Relaxed structures: Cu2ZnSnS4

Biaxial strain was applied to Cu2ZnSnS4 in the (001) plane. Positive strain is tensile. The atoms and the rest of the lattice relaxed, so that the only stress is the imposed one.

Cu2ZnSnS4 (I-4), relaxed in LDA (VASP):
{"group": "I-4", "cell": {"a": 5.327, "c": 10.661}, "sites": [["Cu", "2a", 0, 0, 0], ["Cu", "2d", 0, 0.5, 0.75], ["S", "8g", 0.231, 0.7398, 0.8802], ["Sn", "2c", 0, 0.5, 0.25], ["Zn", "2b", 0, 0, 0.5]]}

Cu2ZnSnS4 (I-4), +1.2% biaxial strain in the (001) plane, relaxed in vdW-DF3-opt1 (Quantum ESPRESSO):
{"group": "I-4", "cell": {"a": 5.462, "c": 10.63}, "sites": [["Cu", "2a", 0, 0, 0], ["Cu", "2d", 0, 0.5, 0.75], ["S", "8g", 0.2323, 0.7405, 0.8802], ["Sn", "2c", 0, 0.5, 0.25], ["Zn", "2b", 0, 0, 0.5]]}

Cu2ZnSnS4 (I-4), +1.2% biaxial strain in the (001) plane, relaxed in LDA (VASP):
{"group": "I-4", "cell": {"a": 5.39, "c": 10.496}, "sites": [["Cu", "2a", 0, 0, 0], ["Cu", "2d", 0, 0.5, 0.75], ["S", "8g", 0.2315, 0.7401, 0.8803], ["Sn", "2c", 0, 0.5, 0.25], ["Zn", "2b", 0, 0, 0.5]]}

Cu2ZnSnS4 (I-4), +1.2% biaxial strain in the (001) plane, relaxed in r2SCAN+SOC (our DFT code):
{"group": "I-4", "cell": {"a": 5.478, "c": 10.66}, "sites": [["Cu", "2a", 0, 0, 0], ["Cu", "2d", 0, 0.5, 0.75], ["S", "8g", 0.2364, 0.7425, 0.8792], ["Sn", "2c", 0, 0.5, 0.25], ["Zn", "2b", 0, 0, 0.5]]}

Cu2ZnSnS4 (I-4), +1.2% biaxial strain in the (001) plane, relaxed in HSE06 (our DFT code):
{"group": "I-4", "cell": {"a": 5.519, "c": 10.718}, "sites": [["Cu", "2a", 0, 0, 0], ["Cu", "2d", 0, 0.5, 0.75], ["S", "8g", 0.2428, 0.7456, 0.8781], ["Sn", "2c", 0, 0.5, 0.25], ["Zn", "2b", 0, 0, 0.5]]}

Cu2ZnSnS4 (I-4), +1.2% biaxial strain in the (001) plane, relaxed in HISS (our DFT code):
{"group": "I-4", "cell": {"a": 5.497, "c": 10.663}, "sites": [["Cu", "2a", 0, 0, 0], ["Cu", "2d", 0, 0.5, 0.75], ["S", "8g", 0.2458, 0.7463, 0.8778], ["Sn", "2c", 0, 0.5, 0.25], ["Zn", "2b", 0, 0, 0.5]]}

Cu2ZnSnS4 (I-4), +2.4% biaxial strain in the (001) plane, relaxed in vdW-DF3-opt1 (Quantum ESPRESSO):
{"group": "I-4", "cell": {"a": 5.527, "c": 10.462}, "sites": [["Cu", "2a", 0, 0, 0], ["Cu", "2d", 0, 0.5, 0.75], ["S", "8g", 0.2329, 0.7407, 0.8803], ["Sn", "2c", 0, 0.5, 0.25], ["Zn", "2b", 0, 0, 0.5]]}

Cu2ZnSnS4 (I-4), +2.4% biaxial strain in the (001) plane, relaxed in LDA (VASP):
{"group": "I-4", "cell": {"a": 5.454, "c": 10.328}, "sites": [["Cu", "2a", 0, 0, 0], ["Cu", "2d", 0, 0.5, 0.75], ["S", "8g", 0.2321, 0.7403, 0.8805], ["Sn", "2c", 0, 0.5, 0.25], ["Zn", "2b", 0, 0, 0.5]]}

Cu2ZnSnS4 (I-4), +2.4% biaxial strain in the (001) plane, relaxed in r2SCAN+SOC (our DFT code):
{"group": "I-4", "cell": {"a": 5.543, "c": 10.496}, "sites": [["Cu", "2a", 0, 0, 0], ["Cu", "2d", 0, 0.5, 0.75], ["S", "8g", 0.2372, 0.7429, 0.8794], ["Sn", "2c", 0, 0.5, 0.25], ["Zn", "2b", 0, 0, 0.5]]}

Cu2ZnSnS4 (I-4), +2.4% biaxial strain in the (001) plane, relaxed in HSE06 (our DFT code):
{"group": "I-4", "cell": {"a": 5.585, "c": 10.56}, "sites": [["Cu", "2a", 0, 0, 0], ["Cu", "2d", 0, 0.5, 0.75], ["S", "8g", 0.2439, 0.7461, 0.8782], ["Sn", "2c", 0, 0.5, 0.25], ["Zn", "2b", 0, 0, 0.5]]}

Cu2ZnSnS4 (I-4), +2.4% biaxial strain in the (001) plane, relaxed in HISS (our DFT code):
{"group": "I-4", "cell": {"a": 5.563, "c": 10.508}, "sites": [["Cu", "2a", 0, 0, 0], ["Cu", "2d", 0, 0.5, 0.75], ["S", "8g", 0.2468, 0.253, 0.6221], ["Sn", "2c", 0, 0.5, 0.25], ["Zn", "2b", 0, 0, 0.5]]}

Cu2ZnSnS4 (I-4), +3.6% biaxial strain in the (001) plane, relaxed in r2SCAN (our DFT code):
{"group": "I-4", "cell": {"a": 5.609, "c": 10.331}, "sites": [["Cu", "2a", 0, 0, 0], ["Cu", "2d", 0, 0.5, 0.75], ["S", "8g", 0.238, 0.7432, 0.8795], ["Sn", "2c", 0, 0.5, 0.25], ["Zn", "2b", 0, 0, 0.5]]}

Cu2ZnSnS4 (I-4), +3.6% biaxial strain in the (001) plane, relaxed in PBEsol (our DFT code):
{"group": "I-4", "cell": {"a": 5.567, "c": 10.253}, "sites": [["Cu", "2a", 0, 0, 0], ["Cu", "2d", 0, 0.5, 0.75], ["S", "8g", 0.2332, 0.7413, 0.8804], ["Sn", "2c", 0, 0.5, 0.25], ["Zn", "2b", 0, 0, 0.5]]}

Cu2ZnSnS4 (I-4), +3.6% biaxial strain in the (001) plane, relaxed in vdW-DF3-opt1 (Quantum ESPRESSO):
{"group": "I-4", "cell": {"a": 5.592, "c": 10.29}, "sites": [["Cu", "2a", 0, 0, 0], ["Cu", "2d", 0, 0.5, 0.75], ["S", "8g", 0.2335, 0.741, 0.8805], ["Sn", "2c", 0, 0.5, 0.25], ["Zn", "2b", 0, 0, 0.5]]}

Cu2ZnSnS4 (I-4), +3.6% biaxial strain in the (001) plane, relaxed in LDA (VASP):
{"group": "I-4", "cell": {"a": 5.518, "c": 10.159}, "sites": [["Cu", "2a", 0, 0, 0], ["Cu", "2d", 0, 0.5, 0.75], ["S", "8g", 0.2327, 0.7406, 0.8807], ["Sn", "2c", 0, 0.5, 0.25], ["Zn", "2b", 0, 0, 0.5]]}

Cu2ZnSnS4 (I-4), +3.6% biaxial strain in the (001) plane, relaxed in r2SCAN+SOC (our DFT code):
{"group": "I-4", "cell": {"a": 5.608, "c": 10.331}, "sites": [["Cu", "2a", 0, 0, 0], ["Cu", "2d", 0, 0.5, 0.75], ["S", "8g", 0.238, 0.7433, 0.8795], ["Sn", "2c", 0, 0.5, 0.25], ["Zn", "2b", 0, 0, 0.5]]}

Cu2ZnSnS4 (I-4), +3.6% biaxial strain in the (001) plane, relaxed in HSE06 (our DFT code):
{"group": "I-4", "cell": {"a": 5.65, "c": 10.402}, "sites": [["Cu", "2a", 0, 0, 0], ["Cu", "2d", 0, 0.5, 0.75], ["S", "8g", 0.2451, 0.7467, 0.8784], ["Sn", "2c", 0, 0.5, 0.25], ["Zn", "2b", 0, 0, 0.5]]}

Cu2ZnSnS4 (I-4), +3.6% biaxial strain in the (001) plane, relaxed in HISS (our DFT code):
{"group": "I-4", "cell": {"a": 5.628, "c": 10.351}, "sites": [["Cu", "2a", 0, 0, 0], ["Cu", "2d", 0, 0.5, 0.75], ["S", "8g", 0.2474, 0.2518, 0.6219], ["Sn", "2c", 0, 0.5, 0.25], ["Zn", "2b", 0, 0, 0.5]]}

Cu2ZnSnS4 (I-4), +3.6% biaxial strain in the (001) plane, other dimensions held, relaxed in r2SCAN (our DFT code):
{"group": "I-4", "cell": {"a": 5.609, "c": 10.824}, "sites": [["Cu", "2a", 0, 0, 0], ["Cu", "2d", 0, 0.5, 0.75], ["S", "8g", 0.239, 0.744, 0.8788], ["Sn", "2c", 0, 0.5, 0.25], ["Zn", "2b", 0, 0, 0.5]]}

Cu2ZnSnS4 (I-4), +3.6% biaxial strain in the (001) plane, other dimensions held, relaxed in PBEsol (our DFT code):
{"group": "I-4", "cell": {"a": 5.567, "c": 10.754}, "sites": [["Cu", "2a", 0, 0, 0], ["Cu", "2d", 0, 0.5, 0.75], ["S", "8g", 0.2336, 0.7421, 0.8796], ["Sn", "2c", 0, 0.5, 0.25], ["Zn", "2b", 0, 0, 0.5]]}

Cu2ZnSnS4 (I-4), +3.6% biaxial strain in the (001) plane, other dimensions held, relaxed in vdW-DF3-opt1 (Quantum ESPRESSO):
{"group": "I-4", "cell": {"a": 5.592, "c": 10.798}, "sites": [["Cu", "2a", 0, 0, 0], ["Cu", "2d", 0, 0.5, 0.75], ["S", "8g", 0.2338, 0.7417, 0.8798], ["Sn", "2c", 0, 0.5, 0.25], ["Zn", "2b", 0, 0, 0.5]]}

Cu2ZnSnS4 (I-4), +3.6% biaxial strain in the (001) plane, other dimensions held, relaxed in LDA (VASP):
{"group": "I-4", "cell": {"a": 5.518, "c": 10.66}, "sites": [["Cu", "2a", 0, 0, 0], ["Cu", "2d", 0, 0.5, 0.75], ["S", "8g", 0.2329, 0.7413, 0.8799], ["Sn", "2c", 0, 0.5, 0.25], ["Zn", "2b", 0, 0, 0.5]]}

Cu2ZnSnS4 (I-4), +3.6% biaxial strain in the (001) plane, other dimensions held, relaxed in r2SCAN+SOC (our DFT code):
{"group": "I-4", "cell": {"a": 5.608, "c": 10.821}, "sites": [["Cu", "2a", 0, 0, 0], ["Cu", "2d", 0, 0.5, 0.75], ["S", "8g", 0.239, 0.7441, 0.8788], ["Sn", "2c", 0, 0.5, 0.25], ["Zn", "2b", 0, 0, 0.5]]}

Cu2ZnSnS4 (I-4), +3.6% biaxial strain in the (001) plane, other dimensions held, relaxed in HSE06 (our DFT code):
{"group": "I-4", "cell": {"a": 5.65, "c": 10.876}, "sites": [["Cu", "2a", 0, 0, 0], ["Cu", "2d", 0, 0.5, 0.75], ["S", "8g", 0.2469, 0.7475, 0.8776], ["Sn", "2c", 0, 0.5, 0.25], ["Zn", "2b", 0, 0, 0.5]]}

Cu2ZnSnS4 (I-4), +3.6% biaxial strain in the (001) plane, other dimensions held, relaxed in HISS (our DFT code):
{"group": "I-4", "cell": {"a": 5.628, "c": 10.817}, "sites": [["Cu", "2a", 0, 0, 0], ["Cu", "2d", 0, 0.5, 0.75], ["S", "8g", 0.2483, 0.2496, 0.6228], ["Sn", "2c", 0, 0.5, 0.25], ["Zn", "2b", 0, 0, 0.5]]}
